TaTiRu6 (P4/mmm)

TaTiRu6 was modelled from TaNbRu6 (P4/mmm; itself made from NbRu3 by substitution) by replacing Nb by Ti.

Structure relaxed by r2SCAN in a DFT program. Relaxed separately: the hybrid HSE06.

Computing times, on virtual CPUs of a shared Intel Xeon server
Method | k-points | One run
r2SCAN | 10×10×5 | 58 s on 1 CPU
r2SCAN+SOC | 10×10×5 | 1.9 min on 2 CPUs
HISS+SOC | 8×8×4 | 3.3 min on 16 CPUs
HSE06 | 8×8×4 | 79 s on 4 CPUs
One run is the wall time to compute the 8-atom cell from scratch, at fixed geometry with those k-points, plus any analysis of its bands, orbitals and charges, which differs between methods.

The resistivity is only the part that phonons cause in a perfect, ordered crystal, by the Boltzmann equation with harmonic phonons and no thermal expansion. In tests, half of 74 compounds measured 1.1 to 2 times r2SCAN's value, or 1.2 to 2.1 times PBEsol's, in part from their defects. A quarter measured more, carbides often several times as much, and a few about a third less than was computed. Spin-orbit coupling is left out, and can matter with Ta: in tests with Ta, W, Re, Ir and Pt, leaving it out put the resistivity 4 to 36% low. With a mean free path under about 3 nm a real metal's resistivity begins to saturate. That is left out, and may be why PBEsol puts titanium's and vanadium's about 25% high. Vanadium's is 60% high in r2SCAN, which makes its coupling too strong. The mean over directions is the inverse of the mean conductivity, and is near a polycrystal's value. HSE06 tends to make a metal's bands too wide and its moments too large, so a GGA is often nearer to measurement.

data_TaTiRu6
_symmetry_space_group_name_H-M 'P4/mmm'
_symmetry_Int_Tables_number 123
_cell_length_a 3.854
_cell_length_b 3.854
_cell_length_c 7.679
_cell_angle_alpha 90
_cell_angle_beta 90
_cell_angle_gamma 90
loop_
_atom_site_label
_atom_site_fract_x
_atom_site_fract_y
_atom_site_fract_z
Ti1 0 0 0.5
Ru1 0.5 0.5 0
Ru2 0 0.5 0.2531
Ru3 0.5 0.5 0.5
Ta1 0 0 0

Property | r2SCAN | HSE06
Formation energy (eV/atom) | −0.202 | −0.235
Volume per atom (Å³) | 14.26 | 14.03
Resistivity from phonons at 300 K (mean over directions), in μΩ cm | 23.8 | n/a

It has no band gap in r2SCAN, and the states at the Fermi level are mainly Ru d. It has none in HISS+SOC or HSE06 either.

At 0 K, r2SCAN finds no imaginary vibration in a supercell of 256 atoms.